Magnetic moments of Ti2Fe12Ni9Si6 (Fm-3m)

The starting structure is that of Ti2Ni21B6 (Fm-3m), with the Ni on one of its sites replaced by Fe, and B replaced by Si.

VASP relaxed the atoms and the lattice in PBE, with PBE PAW potentials (Si, Ti_pv, Fe_pv, Ni_pv), a 520 eV cutoff, Gaussian smearing of 0.1 eV and 4×4×4 k-points along the computed cell's own vectors. The spins are collinear and spin–orbit coupling is left out, so no moment has an orbital part. An atom's moment is the part within a sphere round it, so the atoms' moments needn't add up to the cell's. In a test, such moments on V to Ni lay typically 0.2 to 0.4 μB from measured ordered moments. In a test, a search of spin orders like the one below ended with antiparallel spins for three in four known antiferromagnets, and with parallel ones for seven in eight ferromagnets.

Computing times, on virtual CPUs of a shared Intel Xeon server
Method | k-points | Work | Runs | Total CPU time
PBE (VASP) | 4×4×4 | 1 cell of 29 atoms, relaxed | 4 | 12 h
A total includes any relaxation, mostly from another method's geometry, and further runs for band edges, spin states, other properties or references, whose cells and meshes can differ.

The PBE formation energy is against the pure elements, each relaxed by the same method, and has no fitted corrections. In a test on known compounds, such values lay typically 0.05 eV per atom from measured enthalpies, and over 0.18 in one case of ten. It doesn't show whether the crystal is stable against other compounds.

The crystal is cubic, Fm-3m (No. 225), with a = 11.191 Å. These and the sites are of the conventional cell, and the computed one has 29 atoms.

Element | Site | Position | Spin moment in PBE (μB)
Si | 24e | 0, 0, 0.2773 | −0.07
Ti | 8c | 1/4, 1/4, 1/4 | −0.42
Fe | 48h | 0, 0.1735, 0.1735 | 2.04
Ni | 4a | 0, 0, 0 | 0.48
Ni | 32f | 0.1255, 0.1255, 0.3745 | 0.00

Property | Method and value
Net spin moment of the 29-atom cell | PBE gives 22.73 μB
Formation energy | PBE gives −0.204 eV/atom
Volume | PBE gives 12.08 Å³ per atom

In PBE the state given has antiparallel spins that don't cancel, and no gap or one of under 0.1 eV. Its spins started with sizes of 3 μB on Fe and 1.5 μB on Ni. The crystal was first relaxed from a start with parallel spins, and two other patterns of signs were then tried at that geometry. The first state is the one given. The nearest other had antiparallel spins that don't cancel, with a net moment of 19.19 μB for this cell, and lay 10 meV per atom of Fe or Ni above it. An order that wasn't tried may lie lower. The relaxation kept the symmetry of the atoms and their starting spins. Any distortions of under 0.02 Å were then averaged out.